Computed properties of YLaNi4Ga2 (P-6m2)

YLaNi4Ga2 was modelled from YScNi4Ga2 (P-6m2) by replacing Sc by La.

How was it computed?
The geometry is from r2SCAN (500 eV cutoff) under symmetry constraints. Values from the hybrid HSE06 and PBEsol follow a separate relaxation.

Computing times, on virtual CPUs of a shared AMD EPYC server
Method | k-points | One run
r2SCAN | 10×10×4 | 86 s on 1 CPU
PBEsol | 10×10×4 | 64 s on 1 CPU
r2SCAN+rVV10 | 10×10×4 | 59 s on 1 CPU
HSE06 | 8×8×3 | 98 s on 4 CPUs
HISS+SOC | 8×8×3 | 4 min on 16 CPUs
PBEsol+DMFT (w2dynamics) | 12×12×4 | not given
One run is the wall time to compute the 8-atom cell from scratch, at fixed geometry with those k-points, plus any analysis of its bands, orbitals and charges, which differs between methods. DMFT's k-points and times are for primitive cells, which can have fewer atoms, and one run covers its bands and all the iterations of its loop.

The properties listed below are for a state with no moment on Ni. The resistivity is only the part that phonons cause in a perfect, ordered crystal, by the Boltzmann equation with harmonic phonons and no thermal expansion. In tests, half of 74 compounds measured 1.1 to 2 times r2SCAN's value, or 1.2 to 2.1 times PBEsol's, in part from their defects. A quarter measured more, carbides often several times as much, and a few about a third less than was computed. The mean over directions is the inverse of the mean conductivity, and is near a polycrystal's value. HSE06 tends to make a metal's bands too wide and its moments too large, so a GGA is often nearer to measurement.

Where are the atoms?
The crystal is hexagonal (P-6m2). Its primitive cell in POSCAR format:
YLaNi4Ga2
1.0
4.137 0 0
-2.0685 3.5828 0
0 0 9.3361
La Ni Ga Y
1 4 2 1
Direct
0.3333 0.6667 0.5
0 0 0.2903
0 0 0.7097
0.3333 0.6667 0.1923
0.3333 0.6667 0.8077
0.6667 0.3333 0.237
0.6667 0.3333 0.763
0 0 0

What does the calculation predict?
Property | r2SCAN | HSE06 | PBEsol
Formation energy (eV/atom) | −0.528 | −0.561 | −0.536
Volume per atom (Å³) | 17.30 | 17.15 | 16.77
Resistivity from phonons at 300 K (mean over directions), in μΩ cm | 21.7 | n/a | 21.2
Bulk modulus (GPa) | n/a | n/a | 95

It has no band gap in r2SCAN. It has none in HSE06 or HISS+SOC either. Dynamical mean-field theory (PBEsol+DMFT in w2dynamics; U = 8.5 eV and J = 0.93 eV on Ni d; no 4f states) describes the paramagnet at 600 K. Such results depend on U and J. The paramagnet is a Fermi liquid. It has a mass enhancement of 1.2 and no large unscreened d moment.

What is known of its stability?
At 0 K, r2SCAN finds no imaginary vibration in a supercell of 256 atoms.